Relaxed structures: Hf2TaSe4Te2

Shear strain was applied to Hf2TaSe4Te2 between [010] and [001]. The strain is the decrease of the right angle between them, in hundredths of a radian. Indices refer to the conventional cell of the ordered crystal (C2/m). Only the atoms relaxed in the strained cells.

Hf2TaSe4Te2 (C2/m), relaxed in rev-vdW-DF2 (VASP):
{"group": "C2/m", "cell": {"a": 14.305, "b": 3.696, "c": 9.317, "beta": 109.75}, "sites": [["Hf", "4i", 0.1637, 0.5, 0.8373], ["Se", "4i", 0.0295, 0.5, 0.3183], ["Se", "4i", 0.1361, 0, 0.0216], ["Ta", "2c", 0, 0, 0.5], ["Te", "4i", 0.2075, 0, 0.6321]]}

Hf2TaSe4Te2 (C2/m), +0.75% shear strain between [010] and [001], relaxed in r2SCAN+D3(BJ) (VASP):
{"group": "P-1", "cell": {"a": 3.723, "b": 7.415, "c": 9.385, "alpha": 109.16, "beta": 90.43, "gamma": 104.39}, "sites": [["Hf", "2i", 0.3359, 0.6709, 0.1632], ["Se", "2i", 0.1409, 0.2757, 0.0172], ["Se", "2i", 0.4763, 0.9462, 0.6789], ["Ta", "1b", 0, 0, 0.5], ["Te", "2i", 0.204, 0.4121, 0.6338]]}

Hf2TaSe4Te2 (C2/m), +0.75% shear strain between [010] and [001], relaxed in rev-vdW-DF2 (VASP):
{"group": "P-1", "cell": {"a": 3.696, "b": 7.383, "c": 9.316, "alpha": 108.99, "beta": 90.43, "gamma": 104.35}, "sites": [["Hf", "2i", 0.3366, 0.6726, 0.1626], ["Se", "2i", 0.1394, 0.2723, 0.0217], ["Se", "2i", 0.4738, 0.9411, 0.6817], ["Ta", "1b", 0, 0, 0.5], ["Te", "2i", 0.2054, 0.415, 0.6321]]}

Hf2TaSe4Te2 (C2/m), +1.5% shear strain between [010] and [001], relaxed in r2SCAN+D3(BJ) (VASP):
{"group": "P-1", "cell": {"a": 3.723, "b": 7.41, "c": 9.386, "alpha": 109.05, "beta": 90.86, "gamma": 104.26}, "sites": [["Hf", "2i", 0.3365, 0.6709, 0.1631], ["Se", "2i", 0.144, 0.2757, 0.0173], ["Se", "2i", 0.4795, 0.9461, 0.6789], ["Ta", "1b", 0, 0, 0.5], ["Te", "2i", 0.2019, 0.4121, 0.6339]]}

Hf2TaSe4Te2 (C2/m), +1.5% shear strain between [010] and [001], relaxed in rev-vdW-DF2 (VASP):
{"group": "P-1", "cell": {"a": 3.696, "b": 7.378, "c": 9.317, "alpha": 108.89, "beta": 90.86, "gamma": 104.21}, "sites": [["Hf", "2i", 0.3369, 0.6727, 0.1626], ["Se", "2i", 0.1427, 0.2723, 0.0217], ["Se", "2i", 0.4772, 0.941, 0.6817], ["Ta", "1b", 0, 0, 0.5], ["Te", "2i", 0.2033, 0.415, 0.6321]]}

Hf2TaSe4Te2 (C2/m), +2.25% shear strain between [010] and [001], relaxed in r2SCAN+D3(BJ) (VASP):
{"group": "P-1", "cell": {"a": 3.723, "b": 7.406, "c": 9.386, "alpha": 108.95, "beta": 91.29, "gamma": 104.12}, "sites": [["Hf", "2i", 0.337, 0.671, 0.1631], ["Se", "2i", 0.1471, 0.2757, 0.0174], ["Se", "2i", 0.4827, 0.9461, 0.679], ["Ta", "1b", 0, 0, 0.5], ["Te", "2i", 0.1997, 0.412, 0.6339]]}

Hf2TaSe4Te2 (C2/m), +2.25% shear strain between [010] and [001], relaxed in rev-vdW-DF2 (VASP):
{"group": "P-1", "cell": {"a": 3.696, "b": 7.374, "c": 9.317, "alpha": 108.79, "beta": 91.29, "gamma": 104.08}, "sites": [["Hf", "2i", 0.3371, 0.6727, 0.1625], ["Se", "2i", 0.146, 0.2724, 0.0219], ["Se", "2i", 0.4805, 0.941, 0.6817], ["Ta", "1b", 0, 0, 0.5], ["Te", "2i", 0.2012, 0.4149, 0.6322]]}
